Relaxed structures: PbGe2F6

One point defect at a time was put into PbGe2F6: F vacancy (site 1 of 2); Pb interstitial. The perfect cell has 36 atoms. Its lattice was held, and the atoms relaxed.

A neutral F vacancy (site 1 of 2) in PbGe2F6 (C2/m), 36-atom cell, spin-polarized, relaxed in r2SCAN:
35
Lattice="0.3914 6.8061 4.5409 0.3914 -6.8061 4.5409 9.9415 0 0.8405" pbc="T T T"
Pb 9.805 0 0.861
F 3.712 -1.325 1.251
F 3.712 1.325 1.251
Ge 3.758 0 2.528
Ge 1.838 -3.477 2.802
Ge 1.838 3.477 2.802
Ge 6.493 0 2.874
F 3.738 -3.479 3.007
F 3.738 3.479 3.007
F 9.987 0 3.16
F 1.735 -2.074 3.99
F 1.735 2.074 3.99
F 6.556 -1.325 4.148
F 6.556 1.325 4.148
F 1.724 -4.722 4.154
F 1.724 4.722 4.154
F 6.557 -5.489 4.338
F 6.557 5.489 4.338
Pb 0.465 0 4.569
Pb 5.317 -3.409 4.961
Pb 5.317 3.409 4.961
F 4.082 -1.313 5.569
F 4.082 1.313 5.569
F 8.942 -2.067 5.845
F 8.942 2.067 5.845
F 8.91 -4.721 5.889
F 8.91 4.721 5.889
F 2.069 0 6.635
F 6.896 -3.35 6.901
Ge 3.935 0 6.861
F 6.896 3.35 6.901
Ge 8.794 -3.373 7.139
Ge 8.794 3.373 7.139
Ge 7.154 0 7.598
F 9.013 0 7.914

A neutral F vacancy (site 1 of 2) in PbGe2F6 (C2/m), 36-atom cell, spin-polarized, relaxed in PBEsol:
35
Lattice="0.3872 6.8133 4.5196 0.3872 -6.8133 4.5196 9.9784 0 0.8242" pbc="T T T"
Pb 9.834 0 0.951
F 3.786 -1.357 1.26
F 3.786 1.357 1.26
Ge 3.794 0 2.54
Ge 1.78 -3.623 2.827
Ge 6.543 0 2.83
Ge 1.78 3.623 2.827
F 3.697 -3.632 2.972
F 3.697 3.632 2.972
F 9.722 0 3.267
F 1.716 -2.038 3.796
F 1.716 2.038 3.796
F 6.62 -1.351 4.1
F 6.62 1.351 4.1
F 6.597 -5.482 4.288
F 1.681 -4.687 4.347
F 1.681 4.687 4.347
F 6.597 5.482 4.288
Pb 0.518 0 4.574
Pb 5.324 -3.44 4.864
Pb 5.324 3.44 4.864
F 4.066 -1.32 5.375
F 4.066 1.32 5.375
F 8.909 -4.726 5.825
F 8.909 4.726 5.825
F 9.026 -2.026 5.875
F 9.026 2.026 5.875
F 2.178 0 6.719
Ge 4.066 0 6.692
F 6.875 -3.324 6.822
F 6.875 3.324 6.822
Ge 8.788 -3.396 7.119
Ge 8.788 3.396 7.119
Ge 7.278 0 7.53
F 9.142 0 7.96

A neutral Pb interstitial in PbGe2F6 (C2/m), 36-atom cell, relaxed in r2SCAN:
{"group": "C2", "cell": {"a": 9.115, "b": 13.612, "c": 9.977, "beta": 99.76}, "sites": [["F", "4c", 0.0311, 0.9828, 0.3299], ["F", "4c", 0.0363, 0.4811, 0.6751], ["F", "4c", 0.0515, 0.7507, 0.156], ["F", "4c", 0.0595, 0.2635, 0.1377], ["F", "4c", 0.0972, 0.6478, 0.3845], ["F", "4c", 0.1288, 0.9124, 0.8911], ["F", "4c", 0.149, 0.5819, 0.9029], ["F", "4c", 0.1494, 0.1055, 0.8349], ["F", "4c", 0.1751, 0.3911, 0.8774], ["F", "4c", 0.2187, 0.3672, 0.3318], ["F", "4c", 0.2381, 0.8164, 0.3837], ["F", "4c", 0.241, 0.6751, 0.6901], ["Ge", "4c", 0.0018, 0.0166, 0.8572], ["Ge", "4c", 0.0192, 0.4799, 0.8603], ["Ge", "4c", 0.0433, 0.7771, 0.3482], ["Ge", "4c", 0.1058, 0.2576, 0.3244], ["Pb", "2b", 0, 0.119, 0.5], ["Pb", "4c", 0.2052, 0.5057, 0.5037], ["Pb", "4c", 0.2271, 0.7464, 0.9997]]}

A neutral Pb interstitial in PbGe2F6 (C2/m), 36-atom cell, relaxed in PBEsol:
{"group": "C2", "cell": {"a": 9.072, "b": 13.627, "c": 10.012, "beta": 99.62}, "sites": [["F", "4c", 0.035, 0.9834, 0.3311], ["F", "4c", 0.0362, 0.4794, 0.6752], ["F", "4c", 0.0484, 0.7528, 0.1561], ["F", "4c", 0.068, 0.2644, 0.1392], ["F", "4c", 0.0973, 0.6478, 0.3838], ["F", "4c", 0.1337, 0.9144, 0.8908], ["F", "4c", 0.1502, 0.11, 0.8329], ["F", "4c", 0.1527, 0.5776, 0.9076], ["F", "4c", 0.1807, 0.3853, 0.8742], ["F", "4c", 0.2236, 0.3703, 0.3348], ["F", "4c", 0.2309, 0.6768, 0.6858], ["F", "4c", 0.244, 0.8166, 0.3912], ["Ge", "4c", 0.004, 0.0184, 0.8577], ["Ge", "4c", 0.0222, 0.4739, 0.862], ["Ge", "4c", 0.0455, 0.7789, 0.3516], ["Ge", "4c", 0.1116, 0.2583, 0.3278], ["Pb", "2b", 0, 0.1176, 0.5], ["Pb", "4c", 0.202, 0.5064, 0.5036], ["Pb", "4c", 0.2215, 0.7448, 0.9963]]}
